Relaxed structures: CdIn2O4

In CdIn2O4, a fraction x of the Cd atoms was replaced by Mg. Every composition used one cell of 14 atoms with 2 of these sites, and the atoms and the lattice relaxed.

CdIn2O4 (Fd-3m), relaxed in r2SCAN (our DFT code):
{"group": "Fd-3m", "origin": 2, "cell": {"a": 9.201}, "sites": [["Cd", "8a", 0.125, 0.125, 0.125], ["In", "16d", 0, 0, 0.5], ["O", "32e", 0.0131, 0.0131, 0.7369]]}

CdIn2O4 (Fd-3m), relaxed in PBEsol+D3(BJ) (VASP):
{"group": "Fd-3m", "origin": 2, "cell": {"a": 9.157}, "sites": [["Cd", "8a", 0.125, 0.125, 0.125], ["In", "16d", 0, 0, 0.5], ["O", "32e", 0.0127, 0.0127, 0.7373]]}

CdIn2O4 (Fd-3m), relaxed in r2SCAN+rVV10 (our DFT code):
{"group": "Fd-3m", "origin": 2, "cell": {"a": 9.172}, "sites": [["Cd", "8a", 0.125, 0.125, 0.125], ["In", "16d", 0, 0, 0.5], ["O", "32e", 0.013, 0.013, 0.737]]}

CdIn2O4 (Fd-3m), relaxed in LDA (CP2K):
{"group": "Fd-3m", "origin": 2, "cell": {"a": 9.152}, "sites": [["Cd", "8a", 0.125, 0.125, 0.125], ["In", "16d", 0, 0, 0.5], ["O", "32e", 0.013, 0.013, 0.737]]}

MgCdIn4O8 (F-43m), relaxed in PBEsol+D3(BJ) (VASP):
{"group": "F-43m", "cell": {"a": 9.037}, "sites": [["Cd", "4b", 0, 0, 0.5], ["In", "16e", 0.1242, 0.1242, 0.8758], ["Mg", "4c", 0.25, 0.25, 0.25], ["O", "16e", 0.1189, 0.1189, 0.1189], ["O", "16e", 0.1375, 0.1375, 0.6375]]}

MgCdIn4O8 (F-43m), relaxed in r2SCAN+rVV10 (our DFT code):
{"group": "F-43m", "cell": {"a": 9.054}, "sites": [["Cd", "4b", 0, 0, 0.5], ["In", "16e", 0.1243, 0.1243, 0.8757], ["Mg", "4c", 0.25, 0.25, 0.25], ["O", "16e", 0.1185, 0.1185, 0.1185], ["O", "16e", 0.1378, 0.1378, 0.6378]]}

MgCdIn4O8 (F-43m), relaxed in LDA (CP2K):
{"group": "F-43m", "cell": {"a": 9.044}, "sites": [["Cd", "4b", 0, 0, 0.5], ["In", "16e", 0.1242, 0.1242, 0.8758], ["Mg", "4c", 0.25, 0.25, 0.25], ["O", "16e", 0.1179, 0.1179, 0.1179], ["O", "16e", 0.1378, 0.1378, 0.6378]]}

MgIn2O4 (Fd-3m), relaxed in r2SCAN (our DFT code):
{"group": "Fd-3m", "origin": 2, "cell": {"a": 8.944}, "sites": [["In", "16d", 0, 0, 0.5], ["Mg", "8a", 0.125, 0.125, 0.125], ["O", "32e", 0.0061, 0.0061, 0.7439]]}

MgIn2O4 (Fd-3m), relaxed in PBEsol+D3(BJ) (VASP):
{"group": "Fd-3m", "origin": 2, "cell": {"a": 8.9}, "sites": [["In", "16d", 0, 0, 0.5], ["Mg", "8a", 0.125, 0.125, 0.125], ["O", "32e", 0.0055, 0.0055, 0.7445]]}

MgIn2O4 (Fd-3m), relaxed in r2SCAN+rVV10 (our DFT code):
{"group": "Fd-3m", "origin": 2, "cell": {"a": 8.92}, "sites": [["In", "16d", 0, 0, 0.5], ["Mg", "8a", 0.125, 0.125, 0.125], ["O", "32e", 0.0059, 0.0059, 0.7441]]}

MgIn2O4 (Fd-3m), relaxed in LDA (CP2K):
{"group": "Fd-3m", "origin": 2, "cell": {"a": 8.919}, "sites": [["In", "16d", 0, 0, 0.5], ["Mg", "8a", 0.125, 0.125, 0.125], ["O", "32e", 0.0064, 0.0064, 0.7436]]}
